Relaxed structures: CaZrNP

Films of CaZrNP with (11-20) faces were cut to different thicknesses. Each has the bulk's composition, and bare surfaces. Indices refer to the conventional cell of the ordered crystal (R3m). The in-plane lattice was held at the bulk's, and all atoms relaxed.

The (11-20) surface of CaZrNP (R3m), 3.5 Å film, relaxed in PBE (VASP):
8
Lattice="6.6038 0 0 -1.8891 5.8187 0 0 0 14.766" pbc="T T F"
P 3.721 4.195 6.109
Ca 3.142 0.219 6.511
Zr -0.748 2.791 6.947
N 0.958 1.523 7.003
N 0.013 4.432 7.763
Zr -1.693 5.7 7.819
Ca 2.197 3.128 8.256
P 4.666 1.286 8.657

The (11-20) surface of CaZrNP (R3m), 5.3 Å film, relaxed in PBE (VASP):
12
Lattice="6.6038 0 0 -1.8891 5.8187 0 0 0 16.5321" pbc="T T F"
Ca 2.94 1.033 5.783
P 3.803 3.748 5.762
Zr -0.665 2.736 6.704
N 0.932 1.388 6.765
Zr 0.454 0.06 8.266
P 4.61 1.082 8.266
Ca 2.295 3.241 8.266
N -0.164 3.991 8.266
N 0.932 1.388 9.767
Zr -0.665 2.736 9.828
Ca 2.94 1.033 10.749
P 3.803 3.748 10.77

The (11-20) surface of CaZrNP (R3m), 7.1 Å film, relaxed in PBE (VASP):
16
Lattice="6.6038 0 0 -1.8891 5.8187 0 0 0 18.2981" pbc="T T F"
P 3.812 4.273 5.922
Ca 3.031 0.181 6.273
Zr -0.676 2.831 6.687
N 0.941 1.464 6.835
N 0.045 4.385 7.747
Zr -1.726 5.681 7.826
Ca 2.224 3.045 8.046
P 4.602 1.415 8.255
P 3.658 4.325 10.044
Ca 3.169 0.135 10.252
Zr -0.781 2.771 10.472
N 0.99 1.476 10.551
N -0.003 4.374 11.463
Zr -1.621 5.74 11.611
Ca 2.087 3.09 12.026
P 4.757 1.364 12.376
